Computed properties of HgCu5 (P4/mmm)

This crystal was built from AuCu5 (P-62m) by replacing Au by Hg, then relaxing it anew from a structure of space group P4/mmm.

How was it computed?
Our DFT code relaxed the cell in r2SCAN, with our DFT code's soft PAW datasets, plane waves to 500 eV, Gaussian smearing of 0.1 eV. That geometry also served for RPA@r2SCAN (VASP). A copy was also relaxed with PBEsol (our DFT code).

Computing times, on virtual CPUs of a shared AMD EPYC server
Method | k-points | One run
r2SCAN (our DFT code) | 15×15×4 | 50 s on 1 CPU
r2SCAN (GPAW) | 15×15×4 | not given
PBEsol (our DFT code) | 15×15×4 | 35 s on 1 CPU
r2SCAN+D4+SOC (our DFT code) | 15×15×4 | 54 s on 2 CPUs
HSE06 (our DFT code) | 12×12×3 | 86 s on 6 CPUs
RPA@r2SCAN (VASP) | n/a | not given
One run is the wall time to compute the 6-atom cell from scratch, at fixed geometry with those k-points, plus any analysis of its bands, orbitals and charges, which differs between methods. The RPA's time for a cell covers about twenty starts of its program, on the primitive cell and several k-meshes, which count as one run.

The cell's proportions changed by 28% as it relaxed. A machine-learned potential finds that this structure, once disturbed, distorts and gains at least 12 meV per atom. The RPA's numerical error is about 5 meV per atom in a crystal with a clear gap and 15 in one without, or at times three times that, so it doesn't resolve smaller differences. The density of states is a broadened average over interpolated bands, and can be 20% or more from the value at the Fermi level itself.

Where are the atoms?
data_HgCu5
_symmetry_space_group_name_H-M 'P4/mmm'
_symmetry_Int_Tables_number 123
_cell_length_a 2.966
_cell_length_b 2.966
_cell_length_c 8.899
_cell_angle_alpha 90
_cell_angle_beta 90
_cell_angle_gamma 90
loop_
_atom_site_label
_atom_site_fract_x
_atom_site_fract_y
_atom_site_fract_z
Cu1 0 0 0
Cu2 0 0 0.296
Cu3 0.5 0.5 0.1485
Hg1 0.5 0.5 0.5

What does the calculation predict?
Property | r2SCAN | PBEsol | RPA@r2SCAN
Formation energy (eV/atom) | 0.096 | 0.073 | 0.056
Volume per atom (Å³) | 13.04 | 12.82 | n/a
Density of states at E_F (states/eV per atom) | 0.29 | 0.30 | n/a
Highest phonon at Γ (cm⁻¹) | n/a | 237 | n/a

It has no band gap in r2SCAN. It has none in HSE06 either. BEEF-vdW in the program VASP disagrees on the volume per atom, giving 14.12 Å³.

What is known of its stability?
At 0 K, PBEsol finds no imaginary vibration at the zone centre, though the machine-learned potential PET-MAD-S 1.6 finds almost no stiffness against one strain. In r2SCAN it is unstable against its elements. In RPA@r2SCAN (VASP), at the r2SCAN geometry, another structure, of space group P-62m, lies 3 meV/atom lower.